Relaxed structures: InFe3O6

One point defect at a time was put into InFe3O6: O vacancy (site 2 of 2); Fe vacancy (site 2 of 3). The perfect cell has 40 atoms. Its lattice was held, and the atoms relaxed.

A neutral O vacancy (site 2 of 2) in InFe3O6 (R3), 40-atom cell, spin-polarized, relaxed in PBEsol (VASP):
39
Lattice="5.1187 2.9553 -4.6006 -5.1187 2.9553 -4.6006 0 5.9106 4.6006" pbc="T T T"
In -0.018 5.878 -7.331
O -0.749 4.5 -5.682
O 1.59 5.917 -5.673
O -0.795 7.306 -5.698
Fe 2.59 4.43 -4.967
Fe -2.58 4.439 -4.913
Fe 0.029 8.886 -4.915
Fe -0.002 5.907 -4.379
O -1.666 5.628 -3.47
O -1.938 3.074 -3.434
O 3.095 3.112 -3.437
O -4.078 4.572 -3.447
O 3.328 5.598 -3.441
O 0.621 7.426 -3.435
O -1.49 9.006 -3.443
O 0.879 10.048 -3.445
In 0.084 3.114 -2.782
In -2.571 7.362 -2.694
In 2.565 7.397 -2.671
Fe -2.578 4.397 -1.96
Fe -0.012 8.847 -1.961
Fe 2.656 4.417 -1.909
O -0.742 1.584 -1.131
O 1.643 3.017 -1.127
O -0.839 4.34 -1.128
O -3.321 5.946 -1.11
O 1.772 5.917 -1.149
O -0.952 7.433 -1.102
O 4.181 7.454 -1.098
O -3.414 8.776 -1.114
O 1.693 8.769 -1.072
Fe -0.003 5.909 -0.312
Fe -0.041 2.943 0.245
Fe -2.536 7.401 0.279
Fe 2.547 7.37 0.28
O 0.605 4.543 1.132
O 0.855 7.164 1.144
O -1.486 6.058 1.164
Fe 0.002 5.958 2.626

A neutral Fe vacancy (site 2 of 3) in InFe3O6 (R3), 40-atom cell, spin-polarized, relaxed in PBEsol (VASP):
{"group": "R3", "cell": {"a": 10.237, "c": 13.802}, "sites": [["Fe", "3a", 0, 0, 0.3521], ["Fe", "3a", 0, 0, 0.6427], ["Fe", "9b", 0.0041, 0.5114, 0.6508], ["Fe", "9b", 0.0043, 0.5027, 0.1435], ["Fe", "9b", 0.0069, 0.4992, 0.3565], ["In", "3a", 0, 0, 0.864], ["In", "9b", 0.0252, 0.5088, 0.8609], ["O", "9b", 0.0107, 0.3377, 0.0829], ["O", "9b", 0.0166, 0.8214, 0.0699], ["O", "9b", 0.022, 0.1802, 0.5822], ["O", "9b", 0.0271, 0.6841, 0.5804], ["O", "9b", 0.1468, 0.4713, 0.5867], ["O", "9b", 0.162, 0.6686, 0.0788], ["O", "9b", 0.162, 0.1534, 0.7478], ["O", "9b", 0.1688, 0.0378, 0.259]]}
